Crystal record: PdNiIn3 (P-3m1)

The starting structure is that of Ni2In3 (P-3m1), with 1/2 of the Ni replaced by Pd in one ordered arrangement.

We optimised the atoms and lattice with plane-wave r2SCAN in our DFT code, keeping the symmetry. For comparison we relaxed it with PBEsol (our DFT code) and the machine-learned potential PET-OMat-S.

Computing times, on virtual CPUs of a shared AMD EPYC server
Method | k-points | One run
r2SCAN (our DFT code) | 8×8×3 | 44 s on 1 CPU
r2SCAN (VASP) | 8×8×3 | not given
PBEsol (our DFT code) | 8×8×3 | 27 s on 1 CPU
r2SCAN (our DFT code, second run) | 8×8×3 | 31 s on 1 CPU
HSE06 (our DFT code) | 8×8×3 | 38 s on 8 CPUs
HSEsol (our DFT code) | 8×8×3 | 37 s on 8 CPUs
PET-OMat-S | n/a | under 1 s on 1 CPU
One run is the wall time to compute the 10-atom cell from scratch, at fixed geometry with those k-points, plus any analysis of its bands, orbitals and charges, which differs between methods.

The properties listed below are for a state with no moment on Ni. The density of states is a broadened average over interpolated bands, and can be 20% or more from the value at the Fermi level itself.

Property | Method and value
Formation energy (eV/atom) | r2SCAN gives −0.379, PBEsol gives −0.342, PET-OMat-S gives −0.309
Volume per atom (Å³) | r2SCAN gives 18.81, PBEsol gives 18.50, PET-OMat-S gives 19.52
Bulk modulus (GPa) | PBEsol gives 110, PET-OMat-S gives 88
Density of states at E_F (states/eV per atom) | r2SCAN gives 0.30, PBEsol gives 0.32
Highest phonon at Γ (cm⁻¹) | PBEsol gives 214, PET-OMat-S gives 206

It has no band gap in r2SCAN, and the states at the Fermi level are mainly In p and Ni d. It has none in HSE06 or HSEsol either.

At 0 K, PBEsol finds no imaginary vibration at the zone centre.

The crystal is trigonal (P-3m1). Its primitive cell in POSCAR format:
PdNiIn3
1.0
4.4698 0 0
-2.2349 3.8709 0
0 0 10.8717
Ni Pd In
2 2 6
Direct
0.6667 0.3333 0.4308
0.3333 0.6667 0.5692
0.3333 0.6667 0.0781
0.6667 0.3333 0.9219
0.6667 0.3333 0.1863
0.3333 0.6667 0.3316
0 0 0
0.6667 0.3333 0.6684
0.3333 0.6667 0.8137
0 0 0.5